Relaxed structures: Y2AsSb

The outermost plane of Y on both faces of a (11-20) film of Y2AsSb was replaced by La, Er or Lu. The film has 32 atoms in its cell. They relaxed, at the in-plane lattice that an earlier step gave it.

A (11-20) film of Y2AsSb, about 8 Å thick (on the ordered crystal's own axes), relaxed in PBEsol (VASP):
32
Lattice="14.0659 0 0 0 7.2176 0 0 0 19.2486" pbc="T T F"
Sb 10.549 0.912 6.391
Sb 3.516 6.306 6.391
As 0 3.609 6.515
As 7.033 3.609 6.515
Y 1.567 1.313 6.758
Y 5.466 1.313 6.758
Y 8.6 5.904 6.758
Y 12.499 5.904 6.758
Y 8.66 2.339 8.429
Y 12.439 2.339 8.429
Y 1.627 4.879 8.429
Y 5.406 4.879 8.429
Sb 3.516 2.512 8.631
Sb 10.549 4.705 8.631
As 0 0 8.655
As 7.033 0 8.655
Sb 10.549 1.096 10.618
As 0 3.609 10.594
As 7.033 3.609 10.594
Sb 3.516 6.121 10.618
Y 1.627 1.27 10.819
Y 5.406 1.27 10.819
Y 8.66 5.948 10.819
Y 12.439 5.948 10.819
Y 8.6 2.295 12.491
Y 12.499 2.295 12.491
Y 1.567 4.922 12.491
Y 5.466 4.922 12.491
As 0 0 12.733
As 7.033 0 12.733
Sb 3.516 2.697 12.858
Sb 10.549 4.521 12.858

A (11-20) film of Y2AsSb, about 8 Å thick (on the ordered crystal's own axes), relaxed in LDA (our DFT code):
32
Lattice="14.0659 0 0 0 7.2176 0 0 0 19.2486" pbc="T T F"
Sb 10.549 0.873 6.486
Sb 3.516 6.345 6.486
As 0 3.609 6.586
As 7.033 3.609 6.586
Y 1.564 1.325 6.804
Y 5.469 1.325 6.804
Y 8.597 5.892 6.804
Y 12.502 5.892 6.804
Y 8.662 2.329 8.453
Y 12.437 2.329 8.453
Y 1.629 4.888 8.453
Y 5.404 4.888 8.453
Sb 3.516 2.537 8.634
Sb 10.549 4.68 8.634
As 0 0 8.663
As 7.033 0 8.663
Sb 10.549 1.071 10.615
As 0 3.609 10.585
As 7.033 3.609 10.585
Sb 3.516 6.146 10.615
Y 1.629 1.28 10.796
Y 5.404 1.28 10.796
Y 8.662 5.938 10.796
Y 12.437 5.938 10.796
Y 8.597 2.284 12.445
Y 12.502 2.284 12.445
Y 1.564 4.934 12.445
Y 5.469 4.934 12.445
As 0 0 12.662
As 7.033 0 12.662
Sb 3.516 2.736 12.763
Sb 10.549 4.482 12.763

A (11-20) film of Y2AsSb, about 8 Å thick (on the ordered crystal's own axes), relaxed in r2SCAN (our DFT code):
32
Lattice="14.0659 0 0 0 7.2176 0 0 0 19.2486" pbc="T T F"
Sb 10.549 0.933 6.236
Sb 3.516 6.284 6.236
As 0 3.609 6.465
As 7.033 3.609 6.465
Y 1.58 1.308 6.704
Y 5.453 1.308 6.704
Y 8.613 5.909 6.704
Y 12.486 5.909 6.704
Y 8.673 2.332 8.385
Y 12.426 2.332 8.385
Y 1.64 4.885 8.385
Y 5.393 4.885 8.385
As 0 0 8.628
As 7.033 0 8.628
Sb 3.516 2.501 8.613
Sb 10.549 4.716 8.613
Sb 10.549 1.107 10.636
As 0 3.609 10.62
As 7.033 3.609 10.62
Sb 3.516 6.11 10.636
Y 1.64 1.276 10.863
Y 5.393 1.276 10.863
Y 8.673 5.941 10.863
Y 12.426 5.941 10.863
Y 8.613 2.3 12.545
Y 12.486 2.3 12.545
Y 1.58 4.917 12.545
Y 5.453 4.917 12.545
As 0 0 12.783
As 7.033 0 12.783
Sb 3.516 2.676 13.013
Sb 10.549 4.542 13.013

A (11-20) film of Y2AsSb, about 8 Å thick (on the ordered crystal's own axes), with La for the outermost Y, relaxed in PBEsol (VASP):
32
Lattice="14.0659 0 0 0 7.2176 0 0 0 19.4613" pbc="T T F"
Sb 10.549 1.171 6.48
Sb 3.516 6.047 6.48
La 1.556 1.231 6.598
La 5.477 1.231 6.598
La 8.589 5.987 6.598
La 12.51 5.987 6.598
As 0 3.609 6.69
As 7.033 3.609 6.69
Y 8.651 2.391 8.612
Y 12.448 2.391 8.612
Y 1.618 4.827 8.612
Y 5.415 4.827 8.612
As 0 0 8.717
As 7.033 0 8.717
Sb 3.516 2.427 8.66
Sb 10.549 4.791 8.66
As 0 3.609 10.745
As 7.033 3.609 10.745
Y 1.618 1.218 10.849
Y 5.415 1.218 10.849
Sb 10.549 1.182 10.802
Sb 3.516 6.035 10.802
Y 8.651 6 10.849
Y 12.448 6 10.849
As 0 0 12.771
As 7.033 0 12.771
La 8.589 2.378 12.863
La 12.51 2.378 12.863
La 1.556 4.839 12.863
La 5.477 4.839 12.863
Sb 3.516 2.438 12.982
Sb 10.549 4.779 12.982

A (11-20) film of Y2AsSb, about 8 Å thick (on the ordered crystal's own axes), with La for the outermost Y, relaxed in LDA (our DFT code):
32
Lattice="14.0659 0 0 0 7.2176 0 0 0 19.4613" pbc="T T F"
Sb 10.549 1.127 6.571
La 1.55 1.241 6.637
La 5.483 1.241 6.637
La 8.583 5.977 6.637
La 12.515 5.977 6.637
Sb 3.516 6.091 6.571
As 0 3.609 6.759
As 7.033 3.609 6.759
Y 8.653 2.383 8.637
Y 12.446 2.383 8.637
Y 1.62 4.835 8.637
Y 5.413 4.835 8.637
As 0 0 8.727
As 7.033 0 8.727
Sb 3.516 2.452 8.663
Sb 10.549 4.765 8.663
As 0 3.609 10.735
As 7.033 3.609 10.735
Y 1.62 1.226 10.824
Y 5.413 1.226 10.824
Sb 10.549 1.156 10.798
Y 8.653 5.992 10.824
Y 12.446 5.992 10.824
Sb 3.516 6.061 10.798
As 0 0 12.702
As 7.033 0 12.702
La 8.583 2.368 12.824
La 12.515 2.368 12.824
La 1.55 4.85 12.824
La 5.483 4.85 12.824
Sb 3.516 2.482 12.89
Sb 10.549 4.736 12.89

A (11-20) film of Y2AsSb, about 8 Å thick (on the ordered crystal's own axes), with La for the outermost Y, relaxed in r2SCAN (our DFT code):
32
Lattice="14.0659 0 0 0 7.2176 0 0 0 19.4613" pbc="T T F"
Sb 10.549 1.213 6.334
Sb 3.516 6.005 6.334
La 1.562 1.228 6.538
La 5.471 1.228 6.538
La 8.595 5.99 6.538
La 12.504 5.99 6.538
As 0 3.609 6.634
As 7.033 3.609 6.634
Sb 3.516 2.404 8.65
Y 8.662 2.39 8.572
Y 12.437 2.39 8.572
Y 1.629 4.828 8.572
Y 5.404 4.828 8.572
Sb 10.549 4.813 8.65
As 0 0 8.699
As 7.033 0 8.699
Sb 10.549 1.204 10.812
As 0 3.609 10.762
As 7.033 3.609 10.762
Sb 3.516 6.013 10.812
Y 1.629 1.219 10.889
Y 5.404 1.219 10.889
Y 8.662 5.998 10.889
Y 12.437 5.998 10.889
As 0 0 12.827
As 7.033 0 12.827
La 8.595 2.381 12.923
La 12.504 2.381 12.923
La 1.562 4.837 12.923
La 5.471 4.837 12.923
Sb 3.516 2.396 13.128
Sb 10.549 4.821 13.128

A (11-20) film of Y2AsSb, about 8 Å thick (on the ordered crystal's own axes), with Lu for the outermost Y, relaxed in PBEsol (VASP):
32
Lattice="14.0659 0 0 0 7.2176 0 0 0 19.4613" pbc="T T F"
Sb 10.549 0.814 6.498
Sb 3.516 6.404 6.498
As 0 3.609 6.623
As 7.033 3.609 6.623
Lu 1.572 1.35 6.949
Lu 5.461 1.35 6.949
Lu 8.605 5.868 6.949
Lu 12.494 5.868 6.949
Y 8.67 2.312 8.511
Y 12.429 2.312 8.511
Y 1.637 4.905 8.511
Y 5.396 4.905 8.511
As 0 0 8.76
As 7.033 0 8.76
Sb 3.516 2.545 8.756
Sb 10.549 4.672 8.756
Sb 10.549 1.063 10.705
As 0 3.609 10.701
As 7.033 3.609 10.701
Sb 3.516 6.154 10.705
Y 1.637 1.296 10.95
Y 5.396 1.296 10.95
Y 8.67 5.921 10.95
Y 12.429 5.921 10.95
Lu 8.605 2.259 12.512
Lu 12.494 2.259 12.512
Lu 1.572 4.958 12.512
Lu 5.461 4.958 12.512
As 0 0 12.839
As 7.033 0 12.839
Sb 3.516 2.795 12.963
Sb 10.549 4.423 12.963

A (11-20) film of Y2AsSb, about 8 Å thick (on the ordered crystal's own axes), with Lu for the outermost Y, relaxed in LDA (our DFT code):
32
Lattice="14.0659 0 0 0 7.2176 0 0 0 19.4613" pbc="T T F"
Sb 10.549 0.762 6.605
Sb 3.516 6.456 6.605
As 0 3.609 6.7
As 7.033 3.609 6.7
Lu 1.563 1.366 7.001
Lu 5.47 1.366 7.001
Lu 8.596 5.852 7.001
Lu 12.503 5.852 7.001
Y 8.675 2.3 8.537
Y 12.424 2.3 8.537
Y 1.642 4.918 8.537
Y 5.391 4.918 8.537
As 0 0 8.763
As 7.033 0 8.763
Sb 3.516 2.569 8.751
Sb 10.549 4.649 8.751
Sb 10.549 1.04 10.71
As 0 3.609 10.698
As 7.033 3.609 10.698
Sb 3.516 6.178 10.71
Y 1.642 1.309 10.924
Y 5.391 1.309 10.924
Y 8.675 5.909 10.924
Y 12.424 5.909 10.924
Lu 8.596 2.243 12.46
Lu 12.503 2.243 12.46
Lu 1.563 4.975 12.46
Lu 5.47 4.975 12.46
As 0 0 12.761
As 7.033 0 12.761
Sb 3.516 2.847 12.856
Sb 10.549 4.37 12.856

A (11-20) film of Y2AsSb, about 8 Å thick (on the ordered crystal's own axes), with Lu for the outermost Y, relaxed in r2SCAN (our DFT code):
32
Lattice="14.0659 0 0 0 7.2176 0 0 0 19.4613" pbc="T T F"
Sb 10.549 0.822 6.349
Sb 3.516 6.396 6.349
As 0 3.609 6.577
As 7.033 3.609 6.577
Lu 1.586 1.346 6.901
Lu 5.447 1.346 6.901
Lu 8.619 5.872 6.901
Lu 12.48 5.872 6.901
Y 8.684 2.302 8.465
Y 12.415 2.302 8.465
Y 1.651 4.915 8.465
Y 5.382 4.915 8.465
As 0 0 8.726
As 7.033 0 8.726
Sb 3.516 2.537 8.735
Sb 10.549 4.681 8.735
Sb 10.549 1.072 10.726
As 0 3.609 10.736
As 7.033 3.609 10.736
Sb 3.516 6.146 10.726
Y 1.651 1.306 10.997
Y 5.382 1.306 10.997
Y 8.684 5.911 10.997
Y 12.415 5.911 10.997
Lu 8.619 2.263 12.56
Lu 12.48 2.263 12.56
Lu 1.586 4.955 12.56
Lu 5.447 4.955 12.56
As 0 0 12.884
As 7.033 0 12.884
Sb 3.516 2.787 13.112
Sb 10.549 4.431 13.112
